Relaxed structures: CdS

Hydrostatic pressure was applied to CdS. The atoms and the lattice relaxed at each pressure.

CdS (R3m), relaxed in HSE06:
{"group": "R3m", "cell": {"a": 4.167, "c": 30.519}, "sites": [["Cd", "3a", 0, 0, 0.2221], ["Cd", "3a", 0, 0, 0.4444], ["Cd", "3a", 0, 0, 0], ["S", "3a", 0, 0, 0.0836], ["S", "3a", 0, 0, 0.3057], ["S", "3a", 0, 0, 0.528]]}

CdS (R3m), at 1.5 GPa, relaxed in HSE06:
{"group": "R3m", "cell": {"a": 4.134, "c": 30.277}, "sites": [["Cd", "3a", 0, 0, 0], ["Cd", "3a", 0, 0, 0.5556], ["Cd", "3a", 0, 0, 0.7779], ["S", "3a", 0, 0, 0.472], ["S", "3a", 0, 0, 0.6943], ["S", "3a", 0, 0, 0.9164]]}

CdS (R3m), at 1.5 GPa, relaxed in PBEsol:
{"group": "R3m", "cell": {"a": 4.09, "c": 29.99}, "sites": [["Cd", "3a", 0, 0, 0], ["Cd", "3a", 0, 0, 0.5556], ["Cd", "3a", 0, 0, 0.7779], ["S", "3a", 0, 0, 0.472], ["S", "3a", 0, 0, 0.6943], ["S", "3a", 0, 0, 0.9165]]}

CdS (R3m), at 1.5 GPa, relaxed in r2SCAN:
{"group": "R3m", "cell": {"a": 4.129, "c": 30.246}, "sites": [["Cd", "3a", 0, 0, 0], ["Cd", "3a", 0, 0, 0.5556], ["Cd", "3a", 0, 0, 0.7779], ["S", "3a", 0, 0, 0.472], ["S", "3a", 0, 0, 0.6943], ["S", "3a", 0, 0, 0.9164]]}

CdS (R3m), at 3 GPa, relaxed in HSE06:
{"group": "R3m", "cell": {"a": 4.104, "c": 30.06}, "sites": [["Cd", "3a", 0, 0, 0.2221], ["Cd", "3a", 0, 0, 0.4444], ["Cd", "3a", 0, 0, 0], ["S", "3a", 0, 0, 0.0836], ["S", "3a", 0, 0, 0.3057], ["S", "3a", 0, 0, 0.528]]}

CdS (R3m), at 3 GPa, relaxed in PBEsol:
{"group": "R3m", "cell": {"a": 4.061, "c": 29.786}, "sites": [["Cd", "3a", 0, 0, 0], ["Cd", "3a", 0, 0, 0.5556], ["Cd", "3a", 0, 0, 0.7779], ["S", "3a", 0, 0, 0.472], ["S", "3a", 0, 0, 0.6943], ["S", "3a", 0, 0, 0.9165]]}

CdS (R3m), at 3 GPa, relaxed in r2SCAN:
{"group": "R3m", "cell": {"a": 4.099, "c": 30.035}, "sites": [["Cd", "3a", 0, 0, 0.2221], ["Cd", "3a", 0, 0, 0.4444], ["Cd", "3a", 0, 0, 0], ["S", "3a", 0, 0, 0.0835], ["S", "3a", 0, 0, 0.3057], ["S", "3a", 0, 0, 0.528]]}

CdS (R3m), at 4.5 GPa, relaxed in HSE06:
{"group": "R3m", "cell": {"a": 4.077, "c": 29.863}, "sites": [["Cd", "3a", 0, 0, 0], ["Cd", "3a", 0, 0, 0.5556], ["Cd", "3a", 0, 0, 0.7779], ["S", "3a", 0, 0, 0.472], ["S", "3a", 0, 0, 0.6943], ["S", "3a", 0, 0, 0.9164]]}

CdS (R3m), at 4.5 GPa, relaxed in PBEsol:
{"group": "R3m", "cell": {"a": 4.035, "c": 29.602}, "sites": [["Cd", "3a", 0, 0, 0], ["Cd", "3a", 0, 0, 0.2222], ["Cd", "3a", 0, 0, 0.4445], ["S", "3a", 0, 0, 0.0835], ["S", "3a", 0, 0, 0.3056], ["S", "3a", 0, 0, 0.5279]]}

CdS (R3m), at 4.5 GPa, relaxed in r2SCAN:
{"group": "R3m", "cell": {"a": 4.072, "c": 29.845}, "sites": [["Cd", "3a", 0, 0, 0.2221], ["Cd", "3a", 0, 0, 0.4444], ["Cd", "3a", 0, 0, 0], ["S", "3a", 0, 0, 0.0835], ["S", "3a", 0, 0, 0.3057], ["S", "3a", 0, 0, 0.528]]}

CdS (R3m), at 6 GPa, relaxed in HSE06:
{"group": "R3m", "cell": {"a": 4.052, "c": 29.684}, "sites": [["Cd", "3a", 0, 0, 0.2221], ["Cd", "3a", 0, 0, 0.4444], ["Cd", "3a", 0, 0, 0], ["S", "3a", 0, 0, 0.0835], ["S", "3a", 0, 0, 0.3057], ["S", "3a", 0, 0, 0.528]]}

CdS (R3m), at 6 GPa, relaxed in PBEsol:
{"group": "R3m", "cell": {"a": 4.01, "c": 29.433}, "sites": [["Cd", "3a", 0, 0, 0], ["Cd", "3a", 0, 0, 0.2222], ["Cd", "3a", 0, 0, 0.4445], ["S", "3a", 0, 0, 0.0835], ["S", "3a", 0, 0, 0.3056], ["S", "3a", 0, 0, 0.5279]]}

CdS (R3m), at 6 GPa, relaxed in r2SCAN:
{"group": "R3m", "cell": {"a": 4.047, "c": 29.672}, "sites": [["Cd", "3a", 0, 0, 0], ["Cd", "3a", 0, 0, 0.5556], ["Cd", "3a", 0, 0, 0.7779], ["S", "3a", 0, 0, 0.472], ["S", "3a", 0, 0, 0.6943], ["S", "3a", 0, 0, 0.9165]]}
